Relaxed structures: Zr3Co4Ge2Si2

One point defect at a time was put into Zr3Co4Ge2Si2: Si vacancy; Co-on-Ge antisite; Zr vacancy (12-fold site). The perfect cell has 33 atoms. Its lattice was held, and the atoms relaxed.

A neutral Si vacancy in Zr3Co4Ge2Si2 (Immm), 33-atom cell, relaxed in r2SCAN:
32
Lattice="1.888 3.2483 -6.4169 -1.888 -3.2483 -6.4169 -7.552 6.4965 0" pbc="T T T"
Zr -3.807 3.194 -11.215
Co -1.867 1.293 -10.586
Co -5.786 5.133 -10.576
Si -0.042 -0.018 -10.094
Si -1.879 3.256 -9.234
Si -5.664 3.248 -9.081
Co -3.757 4.577 -8.869
Co -3.723 1.956 -8.771
Co -0.021 1.966 -8.759
Co -7.605 4.54 -8.771
Zr -5.592 6.501 -8.209
Zr -1.888 0 -8.104
Ge -3.793 -1.252 -6.482
Ge 0.017 1.252 -6.482
Ge -3.943 1.416 -6.493
Zr -1.871 3.253 -6.46
Ge -7.385 5.081 -6.493
Ge -3.907 5.104 -6.507
Ge -3.646 7.889 -6.507
Zr -1.888 0 -4.819
Zr -5.633 6.551 -4.798
Zr -5.664 3.248 -4.541
Co -3.613 1.908 -4.19
Co -0.021 1.955 -4.169
Co -7.715 4.589 -4.19
Co -3.654 4.612 -4.159
Si -1.846 3.266 -3.678
Si -0.009 -0.008 -2.817
Co -5.683 5.168 -2.453
Co -1.867 1.282 -2.342
Zr -3.848 3.244 -1.792
Zr -0.017 -0.005 -0.043

A neutral Si vacancy in Zr3Co4Ge2Si2 (Immm), 33-atom cell, relaxed in PBEsol:
32
Lattice="1.8775 3.2323 -6.3794 -1.8775 -3.2323 -6.3794 -7.5098 6.4647 0" pbc="T T T"
Zr -3.795 3.179 -11.16
Co -1.858 1.288 -10.533
Co -5.75 5.108 -10.512
Si -0.045 -0.017 -10.033
Si -1.869 3.241 -9.183
Si -5.632 3.232 -9.006
Co -3.735 4.56 -8.819
Co -3.702 1.95 -8.719
Co -0.021 1.957 -8.703
Co -7.563 4.514 -8.719
Zr -5.555 6.48 -8.154
Zr -1.877 0 -8.044
Ge -3.931 1.421 -6.457
Ge -7.334 5.043 -6.457
Ge -3.889 5.063 -6.472
Ge -3.621 7.866 -6.472
Ge -3.778 -1.237 -6.444
Ge 0.023 1.237 -6.444
Zr -1.845 3.231 -6.422
Zr -1.877 0 -4.805
Zr -5.592 6.518 -4.78
Zr -5.632 3.232 -4.514
Co -3.597 1.901 -4.167
Co -0.019 1.944 -4.153
Co -7.668 4.564 -4.167
Co -3.637 4.589 -4.133
Si -1.833 3.249 -3.653
Si -0.009 -0.008 -2.803
Co -5.652 5.137 -2.44
Co -1.856 1.276 -2.323
Zr -3.833 3.217 -1.774
Zr -0.032 0.001 -0.042

A neutral Si vacancy in Zr3Co4Ge2Si2 (Immm), 33-atom cell, relaxed in r2SCAN+rVV10:
32
Lattice="1.8834 3.2397 -6.4015 -1.8834 -3.2397 -6.4015 -7.5337 6.4794 0" pbc="T T T"
Zr -3.8 3.184 -11.189
Co -1.863 1.291 -10.563
Co -5.77 5.12 -10.55
Si -0.043 -0.017 -10.071
Si -1.875 3.249 -9.211
Si -5.65 3.24 -9.051
Co -3.748 4.568 -8.849
Co -3.714 1.951 -8.749
Co -0.021 1.961 -8.737
Co -7.587 4.529 -8.749
Zr -5.577 6.487 -8.189
Zr -1.883 0 -8.081
Ge -3.785 -1.248 -6.466
Ge 0.018 1.248 -6.466
Ge -3.936 1.412 -6.477
Ge -7.365 5.067 -6.477
Ge -3.898 5.089 -6.491
Ge -3.636 7.87 -6.491
Zr -1.865 3.242 -6.444
Zr -1.883 0 -4.81
Zr -5.617 6.536 -4.788
Zr -5.65 3.24 -4.539
Co -3.606 1.903 -4.181
Co -0.021 1.949 -4.161
Co -7.695 4.577 -4.181
Co -3.647 4.6 -4.148
Si -1.841 3.257 -3.669
Si -0.008 -0.009 -2.809
Co -5.669 5.151 -2.447
Co -1.862 1.279 -2.335
Zr -3.84 3.232 -1.787
Zr -0.018 -0.003 -0.043

A neutral Co-on-Ge antisite in Zr3Co4Ge2Si2 (Immm), 33-atom cell, relaxed in r2SCAN:
33
Lattice="1.888 3.2483 -6.4169 -1.888 -3.2483 -6.4169 -7.552 6.4965 0" pbc="T T T"
Zr -3.781 3.245 -11.164
Co -1.886 1.274 -10.545
Co -5.67 5.203 -10.529
Si -7.544 6.494 -10.08
Si -5.678 3.241 -9.196
Si -1.879 3.247 -9.198
Co -3.773 1.961 -8.73
Co 0.008 1.957 -8.726
Co -7.55 4.536 -8.729
Co -3.785 4.53 -8.731
Zr -1.826 0.08 -8.063
Zr -5.718 6.522 -8.061
Ge -3.742 -1.239 -6.417
Co -0.004 1.199 -6.417
Ge -3.784 1.329 -6.417
Zr -1.763 3.187 -6.417
Zr 1.799 3.192 -6.417
Zr -5.707 3.262 -6.417
Ge -7.585 5.247 -6.417
Ge -3.759 5.158 -6.417
Ge -3.79 7.778 -6.417
Zr -1.826 0.08 -4.77
Zr -5.718 6.522 -4.772
Co -3.773 1.961 -4.104
Co 0.008 1.957 -4.107
Co -7.55 4.536 -4.105
Co -3.785 4.53 -4.103
Si -5.678 3.241 -3.638
Si -1.879 3.247 -3.636
Si -7.544 6.494 -2.753
Co -1.886 1.274 -2.288
Co -5.67 5.203 -2.305
Zr -3.781 3.245 -1.67

A neutral Co-on-Ge antisite in Zr3Co4Ge2Si2 (Immm), 33-atom cell, relaxed in PBEsol:
33
Lattice="1.8775 3.2323 -6.3794 -1.8775 -3.2323 -6.3794 -7.5098 6.4647 0" pbc="T T T"
Zr -3.759 3.229 -11.111
Co -1.875 1.269 -10.494
Co -5.639 5.177 -10.473
Si -7.502 6.463 -10.02
Si -5.646 3.223 -9.143
Si -1.868 3.232 -9.146
Co 0.008 1.948 -8.672
Co -3.751 1.953 -8.674
Co -7.509 4.51 -8.671
Co -3.762 4.506 -8.674
Zr -1.815 0.08 -8.009
Zr -5.687 6.485 -8.005
Ge -3.716 -1.229 -6.379
Co -0.001 1.196 -6.379
Ge -3.76 1.329 -6.379
Zr -5.681 3.247 -6.379
Zr -1.746 3.176 -6.379
Zr 1.786 3.175 -6.379
Ge -3.74 5.13 -6.379
Ge -7.548 5.219 -6.379
Ge -3.771 7.738 -6.379
Zr -5.687 6.485 -4.754
Zr -1.815 0.08 -4.75
Co 0.008 1.948 -4.087
Co -3.751 1.953 -4.085
Co -7.509 4.51 -4.088
Co -3.762 4.506 -4.084
Si -5.646 3.223 -3.616
Si -1.868 3.232 -3.612
Si -7.502 6.463 -2.739
Co -1.875 1.269 -2.265
Co -5.639 5.177 -2.286
Zr -3.759 3.229 -1.648

A neutral Co-on-Ge antisite in Zr3Co4Ge2Si2 (Immm), 33-atom cell, relaxed in r2SCAN+rVV10:
33
Lattice="1.8834 3.2397 -6.4015 -1.8834 -3.2397 -6.4015 -7.5337 6.4794 0" pbc="T T T"
Zr -3.771 3.236 -11.139
Co -1.881 1.271 -10.521
Co -5.656 5.189 -10.505
Si -7.526 6.477 -10.057
Si -5.664 3.232 -9.172
Si -1.875 3.239 -9.174
Co -3.764 1.955 -8.707
Co 0.008 1.951 -8.703
Co -7.532 4.524 -8.706
Co -3.776 4.519 -8.708
Zr -1.823 0.078 -8.043
Zr -5.703 6.504 -8.041
Ge -3.733 -1.237 -6.401
Co -0.003 1.195 -6.401
Ge -3.774 1.325 -6.401
Zr -1.761 3.18 -6.401
Zr 1.796 3.185 -6.401
Zr -5.693 3.253 -6.401
Ge -3.75 5.145 -6.401
Ge -7.567 5.232 -6.401
Ge -3.78 7.758 -6.401
Zr -1.823 0.078 -4.76
Zr -5.703 6.504 -4.762
Co -3.764 1.955 -4.095
Co 0.008 1.951 -4.1
Co -7.532 4.524 -4.097
Co -3.776 4.519 -4.095
Si -5.664 3.232 -3.631
Si -1.875 3.239 -3.629
Si -7.526 6.477 -2.746
Co -1.881 1.271 -2.282
Co -5.656 5.189 -2.298
Zr -3.771 3.236 -1.664

A neutral Zr vacancy (12-fold site) in Zr3Co4Ge2Si2 (Immm), 33-atom cell, relaxed in r2SCAN:
32
Lattice="1.888 3.2483 -6.4169 -1.888 -3.2483 -6.4169 -7.552 6.4965 0" pbc="T T T"
Zr -3.8 3.196 -11.176
Co -1.852 1.284 -10.521
Co -5.661 5.199 -10.538
Si -7.458 6.503 -9.949
Si -5.669 3.234 -9.173
Si -1.888 3.248 -9.191
Co -3.784 1.939 -8.737
Co -0.008 1.989 -8.738
Co -7.565 4.526 -8.724
Co -3.768 4.507 -8.738
Zr -1.897 0.012 -8.097
Ge 0.06 1.294 -6.474
Ge -7.497 5.244 -6.456
Ge -3.836 5.203 -6.474
Ge -3.831 7.749 -6.456
Ge -3.766 -1.3 -6.409
Ge -3.786 1.3 -6.409
Zr -5.682 3.221 -6.375
Zr -1.888 3.248 -6.431
Zr -9.422 3.276 -6.375
Zr -1.864 0.052 -4.759
Zr -5.664 6.497 -4.743
Co -3.812 1.964 -4.104
Co 0.04 1.973 -4.112
Co -7.556 4.546 -4.121
Co -3.816 4.523 -4.112
Si -1.888 3.248 -3.682
Si -5.758 3.242 -3.533
Si 0.005 0.014 -2.756
Co -1.88 1.309 -2.32
Co -5.651 5.219 -2.308
Zr -3.767 3.237 -1.68

A neutral Zr vacancy (12-fold site) in Zr3Co4Ge2Si2 (Immm), 33-atom cell, relaxed in PBEsol:
32
Lattice="1.8775 3.2323 -6.3794 -1.8775 -3.2323 -6.3794 -7.5098 6.4647 0" pbc="T T T"
Zr -3.787 3.175 -11.126
Co -1.836 1.276 -10.466
Co -5.63 5.169 -10.486
Si -7.412 6.474 -9.882
Si -5.637 3.215 -9.115
Si -1.877 3.232 -9.148
Co -3.762 1.929 -8.679
Co -0.007 1.988 -8.682
Co -7.519 4.502 -8.667
Co -3.748 4.477 -8.682
Zr -1.885 0.014 -8.036
Ge -3.743 -1.293 -6.372
Ge -3.767 1.293 -6.372
Ge 0.074 1.294 -6.439
Zr -1.877 3.232 -6.4
Ge -7.441 5.225 -6.425
Ge -3.829 5.171 -6.439
Ge -3.824 7.704 -6.425
Zr -5.661 3.193 -6.328
Zr -9.358 3.271 -6.328
Zr -1.845 0.057 -4.747
Zr -5.632 6.465 -4.718
Co -3.796 1.957 -4.087
Co 0.045 1.97 -4.094
Co -7.512 4.528 -4.107
Co -3.8 4.495 -4.094
Si -1.877 3.232 -3.661
Si -5.73 3.223 -3.503
Si 0.005 0.018 -2.736
Co -1.871 1.303 -2.3
Co -5.623 5.195 -2.287
Zr -3.747 3.218 -1.656

A neutral Zr vacancy (12-fold site) in Zr3Co4Ge2Si2 (Immm), 33-atom cell, relaxed in r2SCAN+rVV10:
32
Lattice="1.8834 3.2397 -6.4015 -1.8834 -3.2397 -6.4015 -7.5337 6.4794 0" pbc="T T T"
Zr -3.793 3.186 -11.151
Co -1.846 1.281 -10.498
Co -5.647 5.183 -10.515
Si -7.437 6.487 -9.923
Si -1.883 3.24 -9.17
Si -5.656 3.224 -9.149
Co -3.774 1.934 -8.715
Co -0.007 1.985 -8.716
Co -7.545 4.514 -8.701
Co -3.76 4.494 -8.716
Zr -1.893 0.012 -8.076
Ge 0.064 1.29 -6.46
Ge -3.831 5.189 -6.46
Ge -3.756 -1.296 -6.394
Ge -3.777 1.296 -6.394
Zr -5.671 3.21 -6.357
Zr -1.883 3.24 -6.417
Zr -9.397 3.27 -6.357
Ge -7.475 5.233 -6.443
Ge -3.826 7.726 -6.443
Zr -1.858 0.053 -4.75
Zr -5.65 6.479 -4.732
Co -3.805 1.959 -4.096
Co 0.041 1.969 -4.104
Co -7.537 4.536 -4.113
Co -3.808 4.51 -4.104
Si -1.883 3.24 -3.676
Si -5.747 3.232 -3.521
Si 0.005 0.015 -2.747
Co -1.876 1.306 -2.313
Co -5.639 5.205 -2.3
Zr -3.757 3.228 -1.674
